Monoclinic Mg4Se2I3Br from first principles

This crystal was derived from Mg2SeI2 (P-3m1) by replacing 25% of the I by Br in an ordered pattern.

Method
We optimised the atoms and lattice with plane-wave r2SCAN+D3(BJ) in our DFT code, keeping the symmetry. We then ran the hybrid HSE06+D3(BJ) (VASP) on the result. For comparison we relaxed it with rVV10 (our DFT code).

Computing times, on virtual CPUs of a shared AMD EPYC server
Method | k-points | One run
r2SCAN+D3(BJ) (our DFT code) | 7×7×7 | 4.3 min on 2 CPUs
rVV10 (our DFT code) | 7×7×7 | 4.2 min on 1 CPU
RS-DDH (VASP) | 4×4×4 | not given
HSE06+D3(BJ) (VASP) | 4×4×4 | not given
One run is the wall time to compute the 10-atom cell from scratch, at fixed geometry with those k-points, plus any analysis of its bands, orbitals and charges, which differs between methods. One run of RS-DDH (VASP) leaves out the run for its permittivity.

Spin-orbit coupling is left out of the properties listed below, though the crystal holds I. The formation energy's elemental references include the Br2 molecule and the I2 molecule.

Properties
Method | Band gap (eV) | Formation energy (eV/atom) | Volume per atom (Å³) | Bulk modulus (GPa)
r2SCAN+D3(BJ) | 3.15 | −1.524 | 27.28 | 25
HSE06+D3(BJ) | 3.42 | n/a | n/a | n/a
rVV10 | 2.36 | −1.378 | 28.00 | 27

In r2SCAN+D3(BJ) the gap is nearly direct in this ordered cell; the valence edge is mainly I p; the conduction edge is mainly Mg s. The machine-learned potential PET-OMAD-S+D3(BJ) disagrees on the volume per atom, giving 25.25 Å³.

Stability
At 0 K, rVV10 finds no imaginary vibration at the zone centre. Its r2SCAN+D3(BJ) energy of mixing from Mg2SeI2 and Mg2SeBr2 in the P-3m1 structure is +3 meV/atom.

Structure
The crystal is monoclinic (Cm). Its primitive cell in extended XYZ format, in Å:
10
Lattice="-3.9711 0 0 0 6.8628 -0.0017 1.9855 -3.4289 -10.0097" pbc="T T T"
Mg -1.986 -1.133 -8.5
Mg 0 2.28 -8.482
Mg 0 4.611 -1.591
Mg -1.986 1.109 -1.568
Se 0 -0.002 -0.017
Se -1.986 3.431 -0.037
Br -1.986 5.723 -3.037
I 0 2.286 -3.29
I 0 -2.278 -6.764
I -1.986 1.14 -6.761